Eu4HfAl15 (R-3m)

The starting structure is that of Tb4ZrAl15 (R-3m), with Tb replaced by Eu, and Zr replaced by Hf.

Method
VASP relaxed the atoms and the lattice in PBE+U, with PBE PAW potentials (Al, Eu, Hf_pv), a 520 eV cutoff, Gaussian smearing of 0.1 eV, U = 6 eV on Eu f and 5×5×5 k-points along the computed cell's own vectors. The spins are collinear and spin–orbit coupling is left out, so no moment has an orbital part. An atom's moment is the part within a sphere round it, so the atoms' moments needn't add up to the cell's. In a test, a search of spin orders like the one below ended with antiparallel spins for three in four known antiferromagnets, and with parallel ones for seven in eight ferromagnets.

Computing times, on virtual CPUs of a shared server
Method | k-points | Work | Runs | Total CPU time
PBE+U (VASP) | 5×5×5 | 1 cell of 20 atoms, relaxed | 7 | 25 h
A total includes any relaxation, mostly from another method's geometry, and further runs for band edges, spin states, other properties or references, whose cells and meshes can differ.

The PBE+U formation energy is against the pure elements, each relaxed by the same method, and has no fitted corrections. In a test on known compounds, such values lay typically 0.05 eV per atom from measured enthalpies, and over 0.18 in one case of ten. It doesn't show whether the crystal is stable against other compounds.

Structure
The crystal is trigonal (R-3m). Its 20-atom cell in POSCAR format:
Eu4HfAl15
1.0
-3.0912 5.3542 0
3.0912 5.3542 0
-3.0912 -1.7847 -12.148
Al Eu Hf
15 4 1
Direct
0.5 0 0
0.5 0.5 0
0 0.5 0
0.1249 0.2365 0.5979
0.6386 0.7228 0.5979
0.6386 0.2365 0.5979
0.8751 0.7635 0.4021
0.3614 0.2772 0.4021
0.3614 0.7635 0.4021
0.4287 0.6921 0.8129
0.8792 0.2415 0.8129
0.8792 0.6921 0.8129
0.5713 0.3079 0.1871
0.1208 0.7585 0.1871
0.1208 0.3079 0.1871
0.1286 0.7428 0.6142
0.8714 0.2572 0.3858
0.4004 0.1991 0.7987
0.5996 0.8009 0.2013
0 0 0

Spin moments in μB, in the same order of atoms:
PBE+U: 0.00 0.00 0.00 0.00 0.00 0.00 0.00 0.00 0.00 0.00 0.00 0.00 0.00 0.00 0.00 6.67 −6.67 −6.67 6.67 0.00

Results
Property | Method and value
Net spin moment of the 20-atom cell | PBE+U gives 0.00 μB
Formation energy | PBE+U gives −0.181 eV/atom
Volume | PBE+U gives 20.11 Å³ per atom

In PBE+U the state given has antiparallel spins that cancel, and no gap or one of under 0.1 eV. Its spins started with sizes of 7 μB on Eu. The crystal was first relaxed from a start with parallel spins, and two other patterns of signs were then tried at that geometry. The lower lay 7 meV per atom of Eu below the first state, so it was relaxed in its turn and is the one given. The first had parallel spins, with a net moment of 28.61 μB for this cell. So small a difference leaves the true order open. The relaxation kept the symmetry of the atoms and their starting spins. Any distortions of under 0.02 Å were then averaged out.